Relaxed structures: RhO2F6

Hydrostatic pressure was applied to RhO2F6. The atoms and the lattice relaxed at each pressure.

RhO2F6 (P-1), spin-polarized, relaxed in rVV10:
{"group": "P-1", "cell": {"a": 4.865, "b": 5.046, "c": 5.108, "alpha": 90.37, "beta": 99.0, "gamma": 102.18}, "sites": [["F", "2i", 0.0795, 0.6993, 0.8326], ["F", "2i", 0.1974, 0.92, 0.3282], ["F", "2i", 0.3393, 0.2195, 0.9238], ["O", "2i", 0.3803, 0.4886, 0.5151], ["Rh", "1a", 0, 0, 0]]}

RhO2F6 (P-1), at 2 GPa, spin-polarized, relaxed in rVV10:
{"group": "P-1", "cell": {"a": 4.738, "b": 4.899, "c": 4.954, "alpha": 90.9, "beta": 99.85, "gamma": 102.71}, "sites": [["F", "2i", 0.0737, 0.6872, 0.8265], ["F", "2i", 0.2035, 0.9202, 0.3412], ["F", "2i", 0.3527, 0.2226, 0.9259], ["O", "2i", 0.3811, 0.491, 0.5239], ["Rh", "1a", 0, 0, 0]]}

RhO2F6 (P-1), at 2 GPa, spin-polarized, relaxed in r2SCAN+D3(BJ):
{"group": "P-1", "cell": {"a": 4.763, "b": 4.913, "c": 4.935, "alpha": 91.2, "beta": 99.51, "gamma": 101.94}, "sites": [["F", "2i", 0.0883, 0.6965, 0.8378], ["F", "2i", 0.1958, 0.9281, 0.3377], ["F", "2i", 0.3397, 0.2209, 0.9301], ["O", "2i", 0.38, 0.4946, 0.5135], ["Rh", "1a", 0, 0, 0]]}

RhO2F6 (P-1), at 4 GPa, spin-polarized, relaxed in rVV10:
{"group": "P-1", "cell": {"a": 4.662, "b": 4.807, "c": 4.869, "alpha": 91.25, "beta": 100.12, "gamma": 103.15}, "sites": [["F", "2i", 0.0682, 0.679, 0.8219], ["F", "2i", 0.2061, 0.9196, 0.348], ["F", "2i", 0.3619, 0.2238, 0.9266], ["O", "2i", 0.3818, 0.4914, 0.5293], ["Rh", "1a", 0, 0, 0]]}

RhO2F6 (P-1), at 4 GPa, spin-polarized, relaxed in r2SCAN+D3(BJ):
{"group": "P-1", "cell": {"a": 4.679, "b": 4.804, "c": 4.854, "alpha": 91.68, "beta": 100.01, "gamma": 103.0}, "sites": [["F", "2i", 0.0764, 0.6864, 0.8302], ["F", "2i", 0.1989, 0.9249, 0.3436], ["F", "2i", 0.3526, 0.222, 0.9316], ["O", "2i", 0.3843, 0.4997, 0.5276], ["Rh", "1a", 0, 0, 0]]}

RhO2F6 (P-1), at 8 GPa, spin-polarized, relaxed in rVV10:
{"group": "P-1", "cell": {"a": 4.562, "b": 4.689, "c": 4.757, "alpha": 91.74, "beta": 100.36, "gamma": 103.71}, "sites": [["F", "2i", 0.0605, 0.6679, 0.8154], ["F", "2i", 0.2091, 0.9193, 0.357], ["F", "2i", 0.374, 0.2244, 0.9269], ["O", "2i", 0.3825, 0.4914, 0.5356], ["Rh", "1a", 0, 0, 0]]}

RhO2F6 (P-1), at 8 GPa, spin-polarized, relaxed in r2SCAN+D3(BJ):
{"group": "P-1", "cell": {"a": 4.567, "b": 4.668, "c": 4.743, "alpha": 92.12, "beta": 100.27, "gamma": 104.14}, "sites": [["F", "2i", 0.0615, 0.6732, 0.8206], ["F", "2i", 0.203, 0.9218, 0.3515], ["F", "2i", 0.3683, 0.2212, 0.9297], ["O", "2i", 0.3912, 0.5063, 0.5429], ["Rh", "1a", 0, 0, 0]]}

RhO2F6 (P-1), at 8 GPa, spin-polarized, relaxed in HSE06+D3(BJ):
{"group": "P-1", "cell": {"a": 4.626, "b": 4.635, "c": 4.724, "alpha": 89.97, "beta": 79.72, "gamma": 76.55}, "sites": [["F", "2i", 0.0573, 0.3162, 0.1837], ["F", "2i", 0.2171, 0.0868, 0.6537], ["F", "2i", 0.3579, 0.7725, 0.0847], ["O", "2i", 0.4069, 0.4812, 0.4483], ["Rh", "1a", 0, 0, 0]]}
